Ta3VS6Se2 (P3m1)

Ta3VS6Se2 was derived from W3MoS6Se2 (P3m1; itself made from WS2 by substitution) by replacing Mo by V, then replacing W by Ta.

How was it computed?
rVV10: plane-wave DFT (VASP), gave the structure
r2SCAN: meta-GGA DFT (our DFT code), at the rVV10 geometry

Computing times, on virtual CPUs of a shared Intel Xeon (Granite Rapids) server
Method | k-points | One run
rVV10 (VASP) | 10×10×1 | not given
r2SCAN (our DFT code) | 10×10×1 | 5.8 min on 1 CPU
One run is the wall time to compute the 12-atom cell from scratch, at fixed geometry with those k-points, plus any analysis of its bands, orbitals and charges, which differs between methods.

The formation energy's elemental references include the S8 molecule. The density of states is a broadened average over interpolated bands, and can be 20% or more from the value at the Fermi level itself. The spins were started parallel, and another order may lie lower. The geometry comes from the rVV10 functional, which tends to make lattice constants too large, by up to about 3%. A review of the runs doubts the spin moment per atom from r2SCAN (our DFT code) and rVV10 (VASP), as a missing or small moment may come from starting with too little spin, or none.

Where are the atoms?
The crystal is trigonal (P3m1). Its primitive cell in extended XYZ format, in Å:
12
Lattice="3.3703 0 0 -1.6852 2.9188 0 0 0 24.874" pbc="T T T"
S 0 0 1.589
S 1.685 0.973 10.919
S 0 0 4.742
S 1.685 0.973 20.041
S 0 0 13.912
S 0 0 17.062
Se 1.685 0.973 7.859
Se 1.685 0.973 23.355
V 0 0 9.526
Ta 1.685 0.973 3.166
Ta 1.685 0.973 15.487
Ta 0 0 21.585

What does the calculation predict?
Formation energy (eV/atom): rVV10 gives −1.000
Spin moment per atom (μB): rVV10 gives 0.10, r2SCAN gives 0.08
Volume per atom (Å³): rVV10 gives 20.39
Density of states within 0.4 eV of E_F (states/eV per atom): rVV10 gives 0.59, r2SCAN gives 0.41

It has no band gap in rVV10, and the states at the Fermi level are mainly Ta d. rVV10 in our DFT code has no result, as its electronic state failed the program's own checks. The hybrid HSEsol in our DFT code has no result, as its electronic state failed the program's own checks.